Relaxed structures: GeSiCSn

In GeSiCSn, every Si atom was replaced by V, Ta or Pb. Each began in the structure of GeSiCSn, and the atoms and the lattice relaxed within its symmetry.

GeVCSn (Pmm2), held on the lattice of GeSiCSn, relaxed in PBE:
{"group": "Pmm2", "cell": {"a": 3.177, "b": 4.029, "c": 5.858}, "sites": [["C", "1d", 0.5, 0.5, 0.4816], ["Ge", "1a", 0, 0, 0.0579], ["Sn", "1c", 0.5, 0, 0.6541], ["V", "1b", 0, 0.5, 0.3065]]}
